Relaxed structures: CF4

Hydrostatic pressure was applied to CF4. The atoms and the lattice relaxed at each pressure.

CF4 (C2/c), relaxed in LDA (SIESTA):
{"group": "C2/c", "cell": {"a": 7.727, "b": 3.858, "c": 7.552, "beta": 119.75}, "sites": [["C", "4e", 0, 0.3075, 0.25], ["F", "8f", 0.1102, 0.1083, 0.2002], ["F", "8f", 0.1186, 0.4924, 0.9085]]}

CF4 (C2/c), at 0.5 GPa, relaxed in LDA (SIESTA):
{"group": "C2/c", "cell": {"a": 7.701, "b": 3.838, "c": 7.509, "beta": 119.69}, "sites": [["C", "4e", 0, 0.3061, 0.25], ["F", "8f", 0.1108, 0.1058, 0.2001], ["F", "8f", 0.1186, 0.4928, 0.9093]]}

CF4 (C2/c), at 1 GPa, relaxed in LDA (SIESTA):
{"group": "C2/c", "cell": {"a": 7.676, "b": 3.812, "c": 7.457, "beta": 119.43}, "sites": [["C", "4e", 0, 0.3032, 0.25], ["F", "8f", 0.1114, 0.1017, 0.1999], ["F", "8f", 0.1182, 0.4944, 0.91]]}

CF4 (C2/c), at 1.5 GPa, relaxed in LDA (SIESTA):
{"group": "C2/c", "cell": {"a": 7.652, "b": 3.787, "c": 7.423, "beta": 119.27}, "sites": [["C", "4e", 0, 0.3013, 0.25], ["F", "8f", 0.112, 0.0985, 0.2001], ["F", "8f", 0.1179, 0.4951, 0.9106]]}
